Relaxed structures: WSSe

In a sheet of WSSe, every W atom was replaced by Zr, Sn or Re. Each began in the structure of WSSe, and the atoms and the in-plane lattice relaxed within its symmetry.

A sheet of ZrSSe, relaxed in PBEsol (GPAW):
3
Lattice="3.58 0 0 -1.79 3.1004 0 0 0 16.3222" pbc="T T F"
Se 0 2.067 6.527
Zr 0 0 8.273
S 0 2.067 9.771
